Relaxed structures: Mg3Pb4S7

Hydrostatic pressure was applied to Mg3Pb4S7. The atoms and the lattice relaxed at each pressure.

Mg3Pb4S7 (R-3m), relaxed in r2SCAN (VASP):
{"group": "R-3m", "cell": {"a": 3.957, "c": 70.052}, "sites": [["Mg", "3b", 0, 0, 0.5], ["Mg", "6c", 0, 0, 0.2079], ["Pb", "6c", 0, 0, 0.0787], ["Pb", "6c", 0, 0, 0.3596], ["S", "3a", 0, 0, 0], ["S", "6c", 0, 0, 0.1461], ["S", "6c", 0, 0, 0.2809], ["S", "6c", 0, 0, 0.439]]}

Mg3Pb4S7 (R-3m), at 1.5 GPa, relaxed in r2SCAN (VASP):
{"group": "R-3m", "cell": {"a": 3.924, "c": 69.663}, "sites": [["Mg", "3b", 0, 0, 0.5], ["Mg", "6c", 0, 0, 0.2078], ["Pb", "6c", 0, 0, 0.0788], ["Pb", "6c", 0, 0, 0.3596], ["S", "3a", 0, 0, 0], ["S", "6c", 0, 0, 0.1461], ["S", "6c", 0, 0, 0.2808], ["S", "6c", 0, 0, 0.4392]]}

Mg3Pb4S7 (R-3m), at 1.5 GPa, relaxed in PBEsol (Quantum ESPRESSO):
{"group": "R-3m", "cell": {"a": 3.895, "c": 68.896}, "sites": [["Mg", "3b", 0, 0, 0.5], ["Mg", "6c", 0, 0, 0.2081], ["Pb", "6c", 0, 0, 0.0785], ["Pb", "6c", 0, 0, 0.3595], ["S", "3a", 0, 0, 0], ["S", "6c", 0, 0, 0.146], ["S", "6c", 0, 0, 0.2809], ["S", "6c", 0, 0, 0.4388]]}

Mg3Pb4S7 (R-3m), at 3 GPa, relaxed in r2SCAN (VASP):
{"group": "R-3m", "cell": {"a": 3.894, "c": 69.335}, "sites": [["Mg", "3b", 0, 0, 0.5], ["Mg", "6c", 0, 0, 0.2077], ["Pb", "6c", 0, 0, 0.0789], ["Pb", "6c", 0, 0, 0.3596], ["S", "3a", 0, 0, 0], ["S", "6c", 0, 0, 0.1462], ["S", "6c", 0, 0, 0.2807], ["S", "6c", 0, 0, 0.4393]]}

Mg3Pb4S7 (R-3m), at 3 GPa, relaxed in PBEsol (Quantum ESPRESSO):
{"group": "R-3m", "cell": {"a": 3.865, "c": 68.579}, "sites": [["Mg", "3b", 0, 0, 0.5], ["Mg", "6c", 0, 0, 0.208], ["Pb", "6c", 0, 0, 0.0787], ["Pb", "6c", 0, 0, 0.3595], ["S", "3a", 0, 0, 0], ["S", "6c", 0, 0, 0.1461], ["S", "6c", 0, 0, 0.2808], ["S", "6c", 0, 0, 0.439]]}

Mg3Pb4S7 (R-3m), at 6 GPa, relaxed in r2SCAN (VASP):
{"group": "R-3m", "cell": {"a": 3.838, "c": 68.784}, "sites": [["Mg", "3b", 0, 0, 0.5], ["Mg", "6c", 0, 0, 0.2075], ["Pb", "6c", 0, 0, 0.0791], ["Pb", "6c", 0, 0, 0.3597], ["S", "3a", 0, 0, 0], ["S", "6c", 0, 0, 0.1463], ["S", "6c", 0, 0, 0.2805], ["S", "6c", 0, 0, 0.4396]]}

Mg3Pb4S7 (R-3m), at 6 GPa, relaxed in PBEsol (Quantum ESPRESSO):
{"group": "R-3m", "cell": {"a": 3.804, "c": 68.203}, "sites": [["Mg", "3b", 0, 0, 0.5], ["Mg", "6c", 0, 0, 0.2077], ["Pb", "6c", 0, 0, 0.0789], ["Pb", "6c", 0, 0, 0.3596], ["S", "3a", 0, 0, 0], ["S", "6c", 0, 0, 0.1462], ["S", "6c", 0, 0, 0.2807], ["S", "6c", 0, 0, 0.4393]]}
